Relaxed structures: LaRu2P2

Films of LaRu2P2 with (101) faces were cut to different thicknesses. Each has the bulk's composition, and bare surfaces. Indices refer to the conventional cell of the ordered crystal (I4/mmm). The in-plane lattice was held at the bulk's, and all atoms relaxed.

The (101) surface of LaRu2P2 (I4/mmm), 3.8 Å film, relaxed in PBEsol (GPAW):
5
Lattice="4.0194 0 0 -2.0097 5.6577 0 0 0 15.6988" pbc="T T F"
P 2.01 0.495 6.637
Ru 0 1.478 6.937
La 2.01 4.231 7.849
Ru 2.01 1.325 8.762
P 0 2.309 9.062

The (101) surface of LaRu2P2 (I4/mmm), 11.3 Å film, relaxed in PBEsol (GPAW):
15
Lattice="4.0194 0 0 -2.0097 5.6577 0 0 0 23.2074" pbc="T T F"
P 2.01 1.016 6.5
Ru 0 1.905 7.068
La 2.01 4.357 7.634
Ru 2.01 1.141 8.853
P 0 2.214 9.286
P 0 4.932 10.219
Ru 0 0.336 10.671
La 2.01 2.804 11.604
Ru 0 5.271 12.536
P 0 0.675 12.988
P 0 3.393 13.921
Ru 2.01 4.466 14.354
La 2.01 1.25 15.574
Ru 0 3.703 16.139
P 2.01 4.592 16.708
